Relaxed structures: AgGaSbCl

One point defect at a time was put into AgGaSbCl: Ag vacancy; Ag interstitial. The perfect cell has 28 atoms. Its lattice was held, and the atoms relaxed.

A neutral Ag vacancy in AgGaSbCl (R3m), 28-atom cell, relaxed in PBE (VASP):
{"group": "R3", "cell": {"a": 11.523, "c": 21.478}, "sites": [["Ag", "9b", 0.0463, 0.2404, 0.8768], ["Ag", "9b", 0.1473, 0.7214, 0.2074], ["Cl", "3a", 0, 0, 0.6], ["Cl", "9b", 0.0518, 0.2553, 0.2671], ["Cl", "9b", 0.1433, 0.7131, 0.5996], ["Ga", "3a", 0, 0, 0.7121], ["Ga", "9b", 0.0482, 0.2419, 0.3771], ["Ga", "9b", 0.1503, 0.7112, 0.712], ["Sb", "3a", 0, 0, 0.0991], ["Sb", "9b", 0.052, 0.2402, 0.7531], ["Sb", "9b", 0.1423, 0.7142, 0.0836]]}

A neutral Ag interstitial in AgGaSbCl (R3m), 28-atom cell, relaxed in PBE (VASP):
29
Lattice="-2.1777 -6.2863 7.1593 4.3553 -5.0291 -7.1593 6.533 1.2573 7.1593" pbc="T T T"
Ga 4.418 -5.006 -7.05
Cl 2.296 -3.817 -2.509
Cl 6.621 -3.704 -2.385
Cl 4.322 -7.521 -2.291
Ga 2.302 -3.72 -0.136
Ga 6.605 -3.738 0.046
Ga 4.382 -7.516 0.137
Sb 4.41 -4.982 0.843
Sb 2.232 -1.27 0.844
Sb 2.225 -8.789 0.93
Sb 8.764 -5.012 0.906
Ag 0.953 -4.683 3.134
Ag 3.809 -4.584 3.412
Ag 2.172 -2.069 3.384
Ag 6.309 -8.717 3.454
Ag 8.658 -5.674 3.474
Ag 2.297 -8.852 3.583
Ag 6.846 -1.124 3.566
Cl 4.548 -2.319 4.672
Cl 2.27 -6.406 4.836
Cl 6.474 -6.333 4.778
Ga 4.427 -2.402 7.054
Ga 6.579 -6.345 7.175
Ga 2.257 -6.315 7.26
Sb 6.602 -3.756 7.751
Sb 2.294 -3.749 7.938
Sb 4.43 -7.538 8.09
Ag 4.666 -3.541 9.831
Cl 4.314 -5.104 12.016
